Relaxed structures: NaCu7O4

In NaCu7O4, one O atom in 8 (4-fold site) was replaced by N, F or Cl. All runs used one cell of 24 atoms, in which the atoms and the lattice relaxed.

N substituting for O (4-fold site) in NaCu7O4 (C2/m), 1 in 8, relaxed in PBEsol:
24
Lattice="0 5.8482 0 -6.3518 0 -0.3188 -2.7071 -2.9241 8.4351" pbc="T T T"
Cu -0.012 0 0.012
O -4.841 2.924 0.632
O -1.669 0 0.927
Cu -4.923 1.368 1.594
Cu -4.923 4.48 1.594
Cu -1.443 1.522 1.933
Cu -1.443 4.326 1.933
O -4.907 0 2.791
O -1.253 2.924 3.081
Cu -6.409 0 3.796
Na -5.859 2.924 4.086
Na -3.234 0 4.179
Cu -2.593 2.924 4.282
O -7.729 0 5.016
O -4.073 2.924 5.311
Cu -7.606 -1.42 6.155
Cu -7.606 1.42 6.155
Cu -4.11 -1.586 6.575
Cu -4.11 1.586 6.575
O -7.425 2.924 7.206
N -4.308 0 7.406
Cu -5.897 0 8.234
Cu -5.896 -2.924 8.274
Cu -2.794 0 8.404

F substituting for O (4-fold site) in NaCu7O4 (C2/m), 1 in 8, spin-polarized, relaxed in PBEsol:
24
Lattice="0 5.6033 0 -7.1349 0 -0.6373 -2.5553 -2.8017 7.6446" pbc="T T T"
Cu -6.892 2.802 -0.564
Cu -3.747 0 -0.298
Cu -3.908 2.802 -0.301
O -1.906 0 0.234
O -5.644 2.802 0.816
Cu -2.047 1.545 1.243
Cu -2.047 4.058 1.243
Cu -4.826 1.367 1.643
Cu -4.826 4.237 1.643
O -1.93 2.802 2.6
O -4.339 0 2.752
Na -7.001 2.802 2.957
Cu -3.512 2.802 3.528
Cu -5.956 0 3.606
Na -2.601 0 4.043
O -7.697 0 4.145
O -4.961 2.802 4.601
Cu -7.723 -1.291 5.486
Cu -7.723 1.291 5.486
Cu -5.215 -1.247 5.674
Cu -5.215 1.247 5.674
F -3.33 0 6.126
O -8.021 2.802 6.521
Cu -2.658 2.802 7.585

Cl substituting for O (4-fold site) in NaCu7O4 (C2/m), 1 in 8, spin-polarized, relaxed in PBEsol:
24
Lattice="0 5.4697 0 -7.1917 0 -0.7626 -2.4147 -2.7349 7.939" pbc="T T T"
Cu -6.937 2.735 -0.503
Cu -3.785 0 -0.358
Cu -4.024 2.735 -0.417
Cu -0.116 0 0.043
O -1.952 0 0.237
O -5.626 2.735 0.833
Cu -2.003 1.49 1.33
Cu -2.003 3.98 1.33
Cu -4.765 1.331 1.677
Cu -4.765 4.139 1.677
O -1.882 2.735 2.704
O -4.254 0 2.833
Na -6.997 2.735 3.002
Cu -3.517 2.735 3.571
Cu -5.889 0 3.666
Na -2.28 0 3.835
O -7.619 0 4.252
O -5.008 2.735 4.604
Cu -7.691 -1.268 5.64
Cu -7.691 1.268 5.64
Cu -5.222 -1.249 5.783
Cu -5.222 1.249 5.783
Cl -3.253 0 6.312
O -7.948 2.735 6.762
